Relaxed structures: Ga6P2As3Sb

Films of Ga6P2As3Sb with (010) faces were cut to different thicknesses. Each has the bulk's composition, and bare surfaces. Indices refer to the conventional cell of the ordered crystal (Cm). On the hexagonal axes of the simpler crystal in which P and As aren't told apart, (010) is of the type {10-10}. The in-plane lattice was held at the bulk's, and all atoms relaxed.

Ga6P2As3Sb (Cm), relaxed in HSE06 (VASP):
{"group": "Cm", "cell": {"a": 6.931, "b": 12.004, "c": 6.599, "beta": 90.0}, "sites": [["As", "2a", 0.1707, 0.5, 0.6261], ["As", "4b", 0.3354, 0.3318, 0.1263], ["Ga", "2a", 0.1853, 0.5, 0.9989], ["Ga", "2a", 0.3235, 0, 0.5249], ["Ga", "4b", 0.1584, 0.1755, 0.9859], ["Ga", "4b", 0.3371, 0.3289, 0.502], ["P", "4b", 0.1636, 0.1692, 0.6254], ["Sb", "2a", 0.3313, 0, 0.1271]]}

Ga6P2As3Sb (Cm), relaxed in PBEsol (VASP):
{"group": "Cm", "cell": {"a": 6.905, "b": 11.958, "c": 6.577, "beta": 90.01}, "sites": [["As", "2a", 0.1704, 0.5, 0.626], ["As", "4b", 0.3357, 0.3317, 0.1267], ["Ga", "2a", 0.1858, 0.5, 0.999], ["Ga", "2a", 0.3227, 0, 0.5253], ["Ga", "4b", 0.1585, 0.1757, 0.9851], ["Ga", "4b", 0.3372, 0.3286, 0.5021], ["P", "4b", 0.1634, 0.1691, 0.6253], ["Sb", "2a", 0.3314, 0, 0.1273]]}

Ga6P2As3Sb (Cm), relaxed in r2SCAN (VASP):
{"group": "Cm", "cell": {"a": 6.92, "b": 11.985, "c": 6.594, "beta": 90.01}, "sites": [["As", "2a", 0.17, 0.5, 0.6261], ["As", "4b", 0.3362, 0.3318, 0.1265], ["Ga", "2a", 0.1865, 0.5, 0.9983], ["Ga", "2a", 0.3225, 0, 0.5246], ["Ga", "4b", 0.1592, 0.1757, 0.9858], ["Ga", "4b", 0.3362, 0.3288, 0.5019], ["P", "4b", 0.1628, 0.1692, 0.6257], ["Sb", "2a", 0.3322, 0, 0.1272]]}

The (010) surface of Ga6P2As3Sb (Cm), 6.0 Å film, relaxed in HSE06 (VASP):
12
Lattice="6.5996 0.0002 0 -0.0006 6.9319 0 0 0 17.2013" pbc="T T F"
As 0.862 2.143 6.337
P 4.17 4.709 6.48
Ga 6.384 4.214 6.877
Ga 3.125 2.702 6.974
As 4.226 1.182 8.601
Ga 0.115 1.401 8.601
Ga 3.613 5.657 8.601
Sb 0.95 5.817 8.601
Ga 3.125 2.702 10.227
Ga 6.384 4.214 10.324
P 4.17 4.709 10.721
As 0.862 2.143 10.865

The (010) surface of Ga6P2As3Sb (Cm), 6.0 Å film, relaxed in PBEsol (VASP):
12
Lattice="6.577 0 0 -0.0008 6.9052 0 0 0 17.2013" pbc="T T F"
As 0.858 2.125 6.331
P 4.153 4.694 6.477
Ga 6.36 4.191 6.903
Ga 3.108 2.697 6.998
As 4.218 1.165 8.601
Ga 0.115 1.427 8.601
Ga 3.608 5.612 8.601
Sb 0.954 5.813 8.601
Ga 3.108 2.697 10.203
Ga 6.36 4.191 10.299
P 4.153 4.694 10.724
As 0.858 2.125 10.87

The (010) surface of Ga6P2As3Sb (Cm), 6.0 Å film, relaxed in r2SCAN (VASP):
12
Lattice="6.5939 -0.0006 0 -0.0014 6.9204 0 0 0 17.2013" pbc="T T F"
As 0.862 2.143 6.339
P 4.168 4.694 6.486
Ga 6.379 4.21 6.877
Ga 3.122 2.693 6.979
As 4.225 1.174 8.601
Ga 0.11 1.406 8.601
Ga 3.601 5.644 8.601
Sb 0.948 5.815 8.601
Ga 3.122 2.693 10.222
Ga 6.379 4.21 10.324
P 4.168 4.694 10.715
As 0.862 2.143 10.862

The (010) surface of Ga6P2As3Sb (Cm), 12.0 Å film, relaxed in HSE06 (VASP):
24
Lattice="6.5996 0.0002 0 -0.0006 6.9319 0 0 0 23.1804" pbc="T T F"
As 0.829 2.165 6.252
P 4.125 4.665 6.545
Ga 6.339 4.183 6.918
Ga 3.044 2.684 7.056
Ga 0.044 1.339 8.442
As 4.181 1.175 8.617
Ga 3.535 5.693 8.591
Sb 0.896 5.802 8.581
As 0.879 2.332 10.54
P 4.18 4.613 10.633
Ga 3.367 2.351 10.663
Ga 6.565 4.59 10.728
P 4.181 1.147 12.547
Ga 6.565 1.124 12.453
Ga 3.366 5.817 12.518
As 0.879 5.798 12.64
Ga 3.536 2.227 14.59
Sb 0.896 2.336 14.599
As 4.181 4.641 14.563
Ga 0.044 4.805 14.739
Ga 3.044 6.15 16.124
Ga 6.339 0.717 16.263
P 4.125 1.199 16.635
As 0.828 5.631 16.928

The (010) surface of Ga6P2As3Sb (Cm), 12.0 Å film, relaxed in PBEsol (VASP):
24
Lattice="6.577 0 0 -0.0008 6.9052 0 0 0 23.1804" pbc="T T F"
As 0.825 2.15 6.246
P 4.109 4.65 6.567
Ga 6.316 4.155 6.957
Ga 3.023 2.679 7.087
Ga 0.044 1.35 8.44
As 4.168 1.164 8.626
Ga 3.525 5.662 8.613
Sb 0.894 5.788 8.599
As 0.881 2.325 10.535
P 4.168 4.591 10.643
Ga 3.358 2.343 10.665
Ga 6.541 4.573 10.739
Ga 6.541 1.12 12.441
P 4.169 1.138 12.538
Ga 3.358 5.796 12.516
As 0.881 5.778 12.646
Ga 3.526 2.209 14.568
Sb 0.894 2.336 14.581
As 4.168 4.617 14.554
Ga 0.044 4.803 14.74
Ga 3.023 6.132 16.093
Ga 6.316 0.702 16.224
P 4.109 1.198 16.614
As 0.824 5.603 16.935

The (010) surface of Ga6P2As3Sb (Cm), 12.0 Å film, relaxed in r2SCAN (VASP):
24
Lattice="6.5939 -0.0006 0 -0.0014 6.9204 0 0 0 23.1804" pbc="T T F"
As 0.829 2.162 6.257
P 4.125 4.653 6.562
Ga 6.336 4.175 6.926
Ga 3.042 2.676 7.058
Ga 0.041 1.343 8.445
As 4.178 1.17 8.617
Ga 3.525 5.681 8.602
Sb 0.894 5.797 8.583
As 0.879 2.33 10.541
P 4.178 4.602 10.639
Ga 3.362 2.346 10.662
Ga 6.558 4.583 10.729
P 4.178 1.142 12.542
Ga 6.558 1.123 12.451
Ga 3.361 5.806 12.518
As 0.878 5.79 12.639
Ga 3.526 2.221 14.578
Sb 0.894 2.337 14.598
As 4.177 4.63 14.564
Ga 0.041 4.804 14.735
Ga 3.042 6.136 16.122
Ga 6.336 0.715 16.255
P 4.126 1.193 16.618
As 0.828 5.622 16.924

The (010) surface of Ga6P2As3Sb (Cm), 17.9 Å film, relaxed in HSE06 (VASP):
36
Lattice="6.5996 0.0002 0 -0.0006 6.9319 0 0 0 29.1595" pbc="T T F"
As 0.815 2.148 6.24
P 4.107 4.654 6.548
Ga 6.326 4.171 6.884
Ga 3.027 2.671 7.056
Ga 0.026 1.333 8.432
Sb 0.882 5.797 8.532
As 4.164 1.168 8.628
Ga 3.519 5.683 8.595
As 0.86 2.325 10.529
P 4.161 4.612 10.644
Ga 3.347 2.35 10.673
Ga 6.544 4.582 10.668
Ga 6.543 1.123 12.444
Ga 3.346 5.816 12.541
P 4.163 1.145 12.568
As 0.868 5.808 12.553
Sb 0.87 2.311 14.58
Ga 3.496 2.262 14.58
As 4.165 4.664 14.58
Ga 0.023 4.77 14.58
P 4.163 1.145 16.591
As 0.868 5.808 16.606
Ga 3.346 5.816 16.618
Ga 6.543 1.123 16.715
Ga 3.347 2.35 18.486
P 4.161 4.612 18.515
Ga 6.544 4.582 18.491
As 0.86 2.325 18.63
As 4.164 1.168 20.532
Ga 3.519 5.683 20.564
Sb 0.882 5.797 20.627
Ga 0.026 1.333 20.727
Ga 3.027 2.671 22.104
Ga 6.326 4.171 22.275
P 4.107 4.654 22.612
As 0.815 2.148 22.92

The (010) surface of Ga6P2As3Sb (Cm), 17.9 Å film, relaxed in PBEsol (VASP):
36
Lattice="6.577 0 0 -0.0008 6.9052 0 0 0 29.1595" pbc="T T F"
As 0.812 2.128 6.245
P 4.089 4.639 6.579
Ga 6.301 4.14 6.927
Ga 3.003 2.667 7.103
Ga 0.025 1.343 8.445
Ga 3.51 5.651 8.628
Sb 0.88 5.782 8.551
As 4.15 1.158 8.654
As 0.862 2.318 10.538
Ga 3.339 2.343 10.692
P 4.149 4.591 10.665
Ga 6.52 4.566 10.678
Ga 6.518 1.118 12.447
Ga 3.338 5.798 12.548
P 4.15 1.14 12.578
As 0.868 5.787 12.559
Sb 0.867 2.302 14.58
Ga 3.487 2.253 14.58
As 4.151 4.646 14.58
Ga 0.025 4.753 14.58
P 4.15 1.14 16.582
As 0.868 5.787 16.601
Ga 3.338 5.798 16.612
Ga 6.518 1.118 16.712
Ga 3.339 2.343 18.468
P 4.149 4.591 18.495
Ga 6.52 4.566 18.481
As 0.862 2.318 18.621
As 4.15 1.158 20.505
Ga 3.51 5.651 20.531
Sb 0.88 5.782 20.609
Ga 0.025 1.343 20.715
Ga 3.003 2.667 22.056
Ga 6.301 4.14 22.232
P 4.089 4.639 22.581
As 0.812 2.128 22.914

The (010) surface of Ga6P2As3Sb (Cm), 17.9 Å film, relaxed in r2SCAN (VASP):
36
Lattice="6.5939 -0.0006 0 -0.0014 6.9204 0 0 0 29.1595" pbc="T T F"
As 0.819 2.144 6.251
P 4.109 4.64 6.569
Ga 6.323 4.159 6.901
Ga 3.026 2.663 7.071
Ga 0.025 1.333 8.44
Sb 0.882 5.79 8.541
As 4.163 1.163 8.639
Ga 3.514 5.671 8.61
As 0.859 2.323 10.535
Ga 3.341 2.346 10.682
P 4.158 4.603 10.655
Ga 6.536 4.575 10.676
Ga 6.534 1.121 12.446
Ga 3.339 5.808 12.545
P 4.159 1.142 12.572
As 0.865 5.801 12.557
Sb 0.867 2.309 14.58
Ga 3.489 2.26 14.58
As 4.16 4.657 14.58
Ga 0.021 4.765 14.58
P 4.159 1.142 16.588
As 0.865 5.801 16.602
Ga 3.339 5.808 16.615
Ga 6.534 1.121 16.714
Ga 3.341 2.346 18.478
P 4.158 4.603 18.505
Ga 6.536 4.575 18.483
As 0.859 2.323 18.624
As 4.163 1.163 20.521
Ga 3.514 5.671 20.549
Sb 0.882 5.79 20.618
Ga 0.025 1.333 20.719
Ga 3.026 2.663 22.088
Ga 6.323 4.159 22.258
P 4.109 4.64 22.591
As 0.819 2.144 22.909
